Relaxed structures: SrCdCu4O6

Biaxial strain was applied to SrCdCu4O6 in the (001) plane. Positive strain is tensile. Indices refer to the conventional cell of the ordered crystal (Pmm2). The atoms and the rest of the lattice relaxed, so that the only stress is the imposed one.

SrCdCu4O6 (Pmm2), relaxed in r2SCAN:
{"group": "Pmm2", "cell": {"a": 3.964, "b": 10.745, "c": 3.531}, "sites": [["Cd", "1a", 0, 0, 0.1023], ["Cu", "2g", 0, 0.3253, 0.3943], ["Cu", "2h", 0.5, 0.1556, 0.5925], ["O", "1b", 0, 0.5, 0.3229], ["O", "1c", 0.5, 0, 0.8322], ["O", "2g", 0, 0.1559, 0.5506], ["O", "2h", 0.5, 0.3183, 0.3961], ["Sr", "1d", 0.5, 0.5, 0.8757]]}

SrCdCu4O6 (Pmm2), relaxed in r2SCAN+D3(BJ):
{"group": "Pmm2", "cell": {"a": 3.953, "b": 10.705, "c": 3.479}, "sites": [["Cd", "1a", 0, 0, 0.1126], ["Cu", "2g", 0, 0.3247, 0.3864], ["Cu", "2h", 0.5, 0.1562, 0.5991], ["O", "1b", 0, 0.5, 0.3148], ["O", "1c", 0.5, 0, 0.8409], ["O", "2g", 0, 0.1566, 0.5611], ["O", "2h", 0.5, 0.3175, 0.3865], ["Sr", "1d", 0.5, 0.5, 0.8655]]}

SrCdCu4O6 (Pmm2), +1.2% biaxial strain in the (001) plane, relaxed in r2SCAN:
{"group": "Pmm2", "cell": {"a": 4.011, "b": 10.877, "c": 3.482}, "sites": [["Cd", "1a", 0, 0, 0.0818], ["Cu", "2g", 0, 0.326, 0.4081], ["Cu", "2h", 0.5, 0.1558, 0.5783], ["O", "1b", 0, 0.5, 0.3566], ["O", "1c", 0.5, 0, 0.8083], ["O", "2g", 0, 0.1558, 0.5356], ["O", "2h", 0.5, 0.3194, 0.4073], ["Sr", "1d", 0.5, 0.5, 0.8946]]}

SrCdCu4O6 (Pmm2), +1.2% biaxial strain in the (001) plane, relaxed in PBEsol:
{"group": "Pmm2", "cell": {"a": 4.003, "b": 10.759, "c": 3.493}, "sites": [["Cd", "1a", 0, 0, 0.0901], ["Cu", "2g", 0, 0.3264, 0.4041], ["Cu", "2h", 0.5, 0.1555, 0.584], ["O", "1b", 0, 0.5, 0.3309], ["O", "1c", 0.5, 0, 0.8207], ["O", "2g", 0, 0.156, 0.5407], ["O", "2h", 0.5, 0.3195, 0.4063], ["Sr", "1d", 0.5, 0.5, 0.8882]]}

SrCdCu4O6 (Pmm2), +1.2% biaxial strain in the (001) plane, relaxed in r2SCAN+D3(BJ):
{"group": "Pmm2", "cell": {"a": 4.001, "b": 10.834, "c": 3.435}, "sites": [["Cd", "1a", 0, 0, 0.0915], ["Cu", "2g", 0, 0.3256, 0.4011], ["Cu", "2h", 0.5, 0.1562, 0.5844], ["O", "1b", 0, 0.5, 0.3467], ["O", "1c", 0.5, 0, 0.8171], ["O", "2g", 0, 0.1563, 0.5452], ["O", "2h", 0.5, 0.3188, 0.399], ["Sr", "1d", 0.5, 0.5, 0.8851]]}

SrCdCu4O6 (Pmm2), +1.2% biaxial strain in the (001) plane, relaxed in HSE06:
{"group": "Pmm2", "cell": {"a": 4.038, "b": 10.784, "c": 3.53}, "sites": [["Cd", "1a", 0, 0, 0.0816], ["Cu", "2g", 0, 0.326, 0.4054], ["Cu", "2h", 0.5, 0.1558, 0.5844], ["O", "1b", 0, 0.5, 0.331], ["O", "1c", 0.5, 0, 0.8203], ["O", "2g", 0, 0.1558, 0.5389], ["O", "2h", 0.5, 0.3199, 0.4085], ["Sr", "1d", 0.5, 0.5, 0.8928]]}

SrCdCu4O6 (Pmm2), +2.4% biaxial strain in the (001) plane, relaxed in r2SCAN:
{"group": "Pmm2", "cell": {"a": 4.058, "b": 11.006, "c": 3.439}, "sites": [["Cd", "1a", 0, 0, 0.0635], ["Cu", "2g", 0, 0.3266, 0.4206], ["Cu", "2h", 0.5, 0.1561, 0.566], ["O", "1b", 0, 0.5, 0.3849], ["O", "1c", 0.5, 0, 0.7857], ["O", "2g", 0, 0.1562, 0.5226], ["O", "2h", 0.5, 0.3201, 0.4183], ["Sr", "1d", 0.5, 0.5, 0.9109]]}

SrCdCu4O6 (Pmm2), +2.4% biaxial strain in the (001) plane, relaxed in PBEsol:
{"group": "Pmm2", "cell": {"a": 4.051, "b": 10.886, "c": 3.444}, "sites": [["Cd", "1a", 0, 0, 0.0707], ["Cu", "2g", 0, 0.3269, 0.4167], ["Cu", "2h", 0.5, 0.1557, 0.5708], ["O", "1b", 0, 0.5, 0.3648], ["O", "1c", 0.5, 0, 0.7976], ["O", "2g", 0, 0.1561, 0.5271], ["O", "2h", 0.5, 0.3202, 0.4162], ["Sr", "1d", 0.5, 0.5, 0.9053]]}

SrCdCu4O6 (Pmm2), +2.4% biaxial strain in the (001) plane, relaxed in r2SCAN+D3(BJ):
{"group": "Pmm2", "cell": {"a": 4.048, "b": 10.962, "c": 3.394}, "sites": [["Cd", "1a", 0, 0, 0.0721], ["Cu", "2g", 0, 0.3264, 0.415], ["Cu", "2h", 0.5, 0.1563, 0.5709], ["O", "1b", 0, 0.5, 0.3757], ["O", "1c", 0.5, 0, 0.7934], ["O", "2g", 0, 0.1565, 0.5307], ["O", "2h", 0.5, 0.3197, 0.4113], ["Sr", "1d", 0.5, 0.5, 0.903]]}

SrCdCu4O6 (Pmm2), +2.4% biaxial strain in the (001) plane, relaxed in HSE06:
{"group": "Pmm2", "cell": {"a": 4.086, "b": 10.912, "c": 3.486}, "sites": [["Cd", "1a", 0, 0, 0.063], ["Cu", "2g", 0, 0.3264, 0.4174], ["Cu", "2h", 0.5, 0.156, 0.5723], ["O", "1b", 0, 0.5, 0.3631], ["O", "1c", 0.5, 0, 0.7987], ["O", "2g", 0, 0.1558, 0.526], ["O", "2h", 0.5, 0.3204, 0.4181], ["Sr", "1d", 0.5, 0.5, 0.9077]]}

SrCdCu4O6 (Pmm2), +3.6% biaxial strain in the (001) plane, relaxed in r2SCAN:
{"group": "Pmm2", "cell": {"a": 4.106, "b": 11.135, "c": 3.398}, "sites": [["Cd", "1a", 0, 0, 0.0474], ["Cu", "2g", 0, 0.3271, 0.4315], ["Cu", "2h", 0.5, 0.1565, 0.5557], ["O", "1b", 0, 0.5, 0.4071], ["O", "1c", 0.5, 0, 0.7645], ["O", "2g", 0, 0.1568, 0.512], ["O", "2h", 0.5, 0.3204, 0.4289], ["Sr", "1d", 0.5, 0.5, 0.9248]]}

SrCdCu4O6 (Pmm2), +3.6% biaxial strain in the (001) plane, relaxed in PBEsol:
{"group": "Pmm2", "cell": {"a": 4.098, "b": 11.014, "c": 3.4}, "sites": [["Cd", "1a", 0, 0, 0.0536], ["Cu", "2g", 0, 0.3273, 0.4277], ["Cu", "2h", 0.5, 0.1561, 0.5594], ["O", "1b", 0, 0.5, 0.3936], ["O", "1c", 0.5, 0, 0.7758], ["O", "2g", 0, 0.1566, 0.5154], ["O", "2h", 0.5, 0.3206, 0.4259], ["Sr", "1d", 0.5, 0.5, 0.92]]}

SrCdCu4O6 (Pmm2), +3.6% biaxial strain in the (001) plane, relaxed in r2SCAN+D3(BJ):
{"group": "Pmm2", "cell": {"a": 4.096, "b": 11.091, "c": 3.356}, "sites": [["Cd", "1a", 0, 0, 0.0549], ["Cu", "2g", 0, 0.3269, 0.4268], ["Cu", "2h", 0.5, 0.1566, 0.5595], ["O", "1b", 0, 0.5, 0.3996], ["O", "1c", 0.5, 0, 0.7711], ["O", "2g", 0, 0.157, 0.5185], ["O", "2h", 0.5, 0.3202, 0.4232], ["Sr", "1d", 0.5, 0.5, 0.9185]]}

SrCdCu4O6 (Pmm2), +3.6% biaxial strain in the (001) plane, relaxed in HSE06:
{"group": "Pmm2", "cell": {"a": 4.133, "b": 11.04, "c": 3.448}, "sites": [["Cd", "1a", 0, 0, 0.0457], ["Cu", "2g", 0, 0.3269, 0.4282], ["Cu", "2h", 0.5, 0.1563, 0.5617], ["O", "1b", 0, 0.5, 0.39], ["O", "1c", 0.5, 0, 0.7776], ["O", "2g", 0, 0.1564, 0.5149], ["O", "2h", 0.5, 0.3208, 0.4278], ["Sr", "1d", 0.5, 0.5, 0.9217]]}

SrCdCu4O6 (Pmm2), +3.6% biaxial strain in the (001) plane, other dimensions held, relaxed in r2SCAN:
{"group": "Pmm2", "cell": {"a": 4.106, "b": 11.135, "c": 3.53}, "sites": [["Cd", "1a", 0, 0, 0.0417], ["Cu", "2g", 0, 0.3269, 0.4336], ["Cu", "2h", 0.5, 0.1556, 0.5551], ["O", "1b", 0, 0.5, 0.4057], ["O", "1c", 0.5, 0, 0.7673], ["O", "2g", 0, 0.1558, 0.5058], ["O", "2h", 0.5, 0.3203, 0.4338], ["Sr", "1d", 0.5, 0.5, 0.9287]]}

SrCdCu4O6 (Pmm2), +3.6% biaxial strain in the (001) plane, other dimensions held, relaxed in PBEsol:
{"group": "Pmm2", "cell": {"a": 4.098, "b": 11.014, "c": 3.55}, "sites": [["Cd", "1a", 0, 0, 0.0495], ["Cu", "2g", 0, 0.3274, 0.4298], ["Cu", "2h", 0.5, 0.1551, 0.5602], ["O", "1b", 0, 0.5, 0.3816], ["O", "1c", 0.5, 0, 0.7788], ["O", "2g", 0, 0.1557, 0.5094], ["O", "2h", 0.5, 0.3206, 0.4334], ["Sr", "1d", 0.5, 0.5, 0.9246]]}

SrCdCu4O6 (Pmm2), +3.6% biaxial strain in the (001) plane, other dimensions held, relaxed in r2SCAN+D3(BJ):
{"group": "Pmm2", "cell": {"a": 4.096, "b": 11.091, "c": 3.478}, "sites": [["Cd", "1a", 0, 0, 0.0482], ["Cu", "2g", 0, 0.3268, 0.4299], ["Cu", "2h", 0.5, 0.1558, 0.5579], ["O", "1b", 0, 0.5, 0.4004], ["O", "1c", 0.5, 0, 0.7723], ["O", "2g", 0, 0.1559, 0.5113], ["O", "2h", 0.5, 0.3202, 0.4288], ["Sr", "1d", 0.5, 0.5, 0.9233]]}

SrCdCu4O6 (Pmm2), +3.6% biaxial strain in the (001) plane, other dimensions held, relaxed in HSE06:
{"group": "Pmm2", "cell": {"a": 4.133, "b": 11.04, "c": 3.579}, "sites": [["Cd", "1a", 0, 0, 0.0404], ["Cu", "2g", 0, 0.3269, 0.4297], ["Cu", "2h", 0.5, 0.1556, 0.5619], ["O", "1b", 0, 0.5, 0.3813], ["O", "1c", 0.5, 0, 0.7805], ["O", "2g", 0, 0.1557, 0.5104], ["O", "2h", 0.5, 0.3207, 0.4333], ["Sr", "1d", 0.5, 0.5, 0.9271]]}
